Relaxed structures: InN

Films of InN with (001) faces were cut to different thicknesses. Each has the bulk's composition, and bare surfaces. The in-plane lattice was held at the bulk's, and all atoms relaxed.

The (001) surface of InN (Fm-3m), 4.7 Å film, relaxed in r2SCAN (VASP):
4
Lattice="3.2968 0 0 0 3.2968 0 0 0 15.325" pbc="T T F"
In 0 0 6.519
N 1.648 1.648 6.502
N 0 0 8.823
In 1.648 1.648 8.806

The (001) surface of InN (Fm-3m), 7.0 Å film, relaxed in r2SCAN (VASP):
6
Lattice="3.2968 0 0 0 3.2968 0 0 0 17.65" pbc="T T F"
In 0 0 6.515
N 1.648 1.648 6.507
N 0 0 8.825
In 1.648 1.648 8.825
In 0 0 11.135
N 1.648 1.648 11.143

The (001) surface of InN (Fm-3m), 9.3 Å film, relaxed in r2SCAN (VASP):
8
Lattice="3.2968 0 0 0 3.2968 0 0 0 19.975" pbc="T T F"
In 0 0 6.51
N 1.648 1.648 6.501
N 0 0 8.822
In 1.648 1.648 8.819
In 0 0 11.156
N 1.648 1.648 11.153
N 0 0 13.474
In 1.648 1.648 13.465

The (001) surface of InN (Fm-3m), 11.6 Å film, relaxed in r2SCAN (VASP):
10
Lattice="3.2968 0 0 0 3.2968 0 0 0 22.3001" pbc="T T F"
In 0 0 6.504
N 1.648 1.648 6.495
N 0 0 8.816
In 1.648 1.648 8.813
In 0 0 11.15
N 1.648 1.648 11.15
N 0 0 13.484
In 1.648 1.648 13.487
In 0 0 15.796
N 1.648 1.648 15.805
